Relaxed structures: Hf3SSe5

One point defect at a time was put into Hf3SSe5: Se vacancy (site 1 of 5); Se vacancy (site 2 of 5); Hf vacancy (next to 1 S and 5 Se). The perfect cell has 27 atoms. Its lattice was held, and the atoms relaxed.

A neutral Se vacancy (site 1 of 5) in Hf3SSe5 (Cm), 27-atom cell, relaxed in PBE+D3(BJ):
26
Lattice="-2.4884 0 8.4465 -6.8452 -5.5547 -0.1097 6.8452 -5.5547 0.1097" pbc="T T T"
Hf -0.017 -3.695 0.04
Hf -0.017 -0.008 0.04
Se -4.436 -5.489 1.087
Se 2.409 -3.769 1.196
S -0.716 -9.192 1.601
S -0.716 -5.621 1.601
S -0.784 -1.852 1.606
Hf -5.35 -7.406 2.686
Hf -5.507 -3.912 2.907
Hf 1.338 -5.346 3.017
Se -3.05 -3.681 3.849
Se -2.971 -7.406 3.893
Se 3.796 -5.577 3.959
Se 0.519 -7.406 4.441
Se -6.382 -5.648 4.487
Se 0.463 -3.61 4.597
Hf -3.874 -9.268 5.562
Hf -3.874 -5.545 5.562
Hf 2.896 -7.406 5.714
Se -1.543 -9.207 6.827
Se -1.543 -5.606 6.827
Se -1.567 -1.852 6.791
Se -4.99 -7.406 7.211
Se -4.876 -3.711 7.279
Se 1.97 -5.547 7.389
Hf -2.754 -7.406 8.336

A neutral Se vacancy (site 2 of 5) in Hf3SSe5 (Cm), 27-atom cell, relaxed in PBE+D3(BJ):
26
Lattice="-2.4884 0 8.4465 -6.8452 -5.5547 -0.1097 6.8452 -5.5547 0.1097" pbc="T T T"
Hf -0.031 -7.399 0.051
Hf -6.631 -5.555 0.08
Hf -0.031 -3.71 0.051
Se -4.357 -5.555 1.133
Se 2.378 -7.411 1.19
Se 2.378 -3.698 1.19
S -0.828 -9.303 1.584
S -0.816 -5.555 1.612
S -0.828 -1.807 1.584
Hf 1.411 -5.555 2.84
Hf 1.347 -9.247 2.873
Hf 1.347 -1.863 2.873
Se -2.988 -7.307 3.84
Se -2.988 -3.802 3.84
Se 3.793 -5.555 4.1
Se -6.395 -5.555 4.438
Se 0.517 -7.39 4.593
Se 0.517 -3.719 4.593
Hf -3.869 -9.048 5.41
Hf -3.869 -2.062 5.41
Hf -4.02 -5.555 5.646
Se -1.651 -9.313 6.798
Se -1.593 -5.555 6.796
Se -1.651 -1.796 6.798
Se -4.905 -7.479 7.266
Se -4.905 -3.631 7.266

A neutral Hf vacancy (next to 1 S and 5 Se) in Hf3SSe5 (Cm), 27-atom cell, relaxed in PBE+D3(BJ):
26
Lattice="-2.4884 0 8.4465 -6.8452 -5.5547 -0.1097 6.8452 -5.5547 0.1097" pbc="T T T"
Hf -6.84 -5.555 -0.061
Hf -0.082 -7.351 0.112
Hf -0.082 -3.759 0.112
Se -4.438 -5.555 1.071
Se 2.308 -7.376 1.203
Se 2.308 -3.733 1.203
S -0.9 -5.555 1.524
S -0.805 -9.283 1.611
S -0.805 -1.826 1.611
Hf 1.428 -9.199 2.831
Hf 1.428 -1.91 2.831
Se -3.009 -7.375 3.933
Se -3.009 -3.735 3.933
Se 3.846 -5.555 4.112
Se 0.648 -7.301 4.423
Se -6.37 -5.555 4.393
Se 0.648 -3.809 4.423
Hf -3.917 -9.264 5.593
Hf -3.995 -5.555 5.606
Hf -3.917 -1.846 5.593
Se -1.531 -9.233 6.812
Se -1.609 -5.555 6.785
Se -1.531 -1.877 6.812
Se -4.938 -7.431 7.265
Se -4.938 -3.679 7.265
Se 1.983 -5.555 7.411
